In3GaTeSe3 (P3m1)

The starting structure is that of InSe (P-6m2), with 1/4 of the In replaced by Ga and 1/4 of the Se replaced by Te in one ordered arrangement.

Method
Structure relaxed by PBE+D3(BJ) in the program VASP. Relaxed separately: the machine-learned potential MACE-MPA-0+D3(BJ).

Computing times, on virtual CPUs of a shared server
Method | k-points | One run
PBE+D3(BJ) (VASP) | 8×8×2 | 2.9 min on 1 CPU
MACE-MPA-0+D3(BJ) | n/a | under 1 s on 1 CPU
One run is the wall time to compute the 8-atom cell from scratch, at fixed geometry with those k-points, plus any analysis of its bands, orbitals and charges, which differs between methods.

Structure
The crystal is trigonal (P3m1). Its primitive cell in JSON:
{"lattice_angstrom": [[2.025, -3.5074, 0.0], [-4.05, 0.0, 0.0], [0.0, 0.0, -16.5867]], "species": ["Ga", "Se", "Se", "Se", "In", "In", "In", "Te"], "fractional": [[0.0, 0.0, 0.5761], [0.6667, 0.3333, 0.1639], [0.6667, 0.3333, 0.841], [0.3333, 0.6667, 0.3411], [0.0, 0.0, 0.4181], [0.3333, 0.6667, 0.0871], [0.3333, 0.6667, 0.9187], [0.3333, 0.6667, 0.654]]}

Stability
At 0 K, PBE+D3(BJ) finds no imaginary vibration at the zone centre.

Properties
Property | PBE+D3(BJ) | MACE-MPA-0+D3(BJ)
Formation energy (eV/atom) | −0.432 | −0.463
Bulk modulus (GPa) | 27 | 28
Shear modulus (GPa) | 16 | 15